W3MoCu2Co10 (P4/mmm)

W3MoCu2Co10 was derived from W3MoCu2Al10 (P4/mmm; itself made from W2CuAl5 by substitution) by replacing Al by Co.

We optimised the atoms and lattice with plane-wave PBEsol in VASP, keeping the symmetry. We then ran MVS (VASP) and r2SCAN (GPAW) on the result. For comparison we relaxed it with the machine-learned potential PET-OMat-S.

Computing times, on virtual CPUs of a shared Intel Xeon server
Method | k-points | One run
PBEsol (VASP) | 6×6×4 | not given
MVS (VASP) | 6×6×4 | not given
r2SCAN (GPAW) | 6×6×4 | 17 min on 8 CPUs
PET-OMat-S | n/a | under 1 s on 1 CPU
One run is the wall time to compute the 16-atom cell from scratch, at fixed geometry with those k-points, plus any analysis of its bands, orbitals and charges, which differs between methods.

MVS is the meta-GGA “made very simple”, a forerunner of SCAN. The density of states is a broadened average over interpolated bands, and can be 20% or more from the value at the Fermi level itself. Bulk W3MoCu2Co10 was computed with parallel spins. At its relaxed geometry under PBEsol, one antiparallel start ends within 15 meV per magnetic atom, so the true order is left open.

Formation energy (eV/atom): PBEsol gives 0.005, PET-OMat-S gives 0.041
Spin moment per atom (μB): PBEsol gives 0.14, MVS gives 0.37, r2SCAN gives 0.30
Volume per atom (Å³): PBEsol gives 11.39, PET-OMat-S gives 11.83
Bulk modulus (GPa): PET-OMat-S gives 237
Density of states within 0.4 eV of E_F (states/eV per atom): PBEsol gives 1.01, MVS gives 0.87, r2SCAN gives 0.70

It has no band gap in PBEsol, and the states at the Fermi level are mainly Co d. The force field EAM has no result, as it relaxes the crystal to another structure.

At 0 K, PET-OMat-S finds no imaginary vibration in a supercell of 64 atoms.

The crystal is tetragonal, P4/mmm (No. 123), with a = 5.121 Å, c = 6.948 Å. Its sites are Co 8r (0.250, 0.250, 0.250), 2f (0, 1/2, 0); Cu 1b (0, 0, 1/2), 1d (1/2, 1/2, 1/2); Mo 1c (1/2, 1/2, 0); W 1a (0, 0, 0), 2e (0, 1/2, 1/2).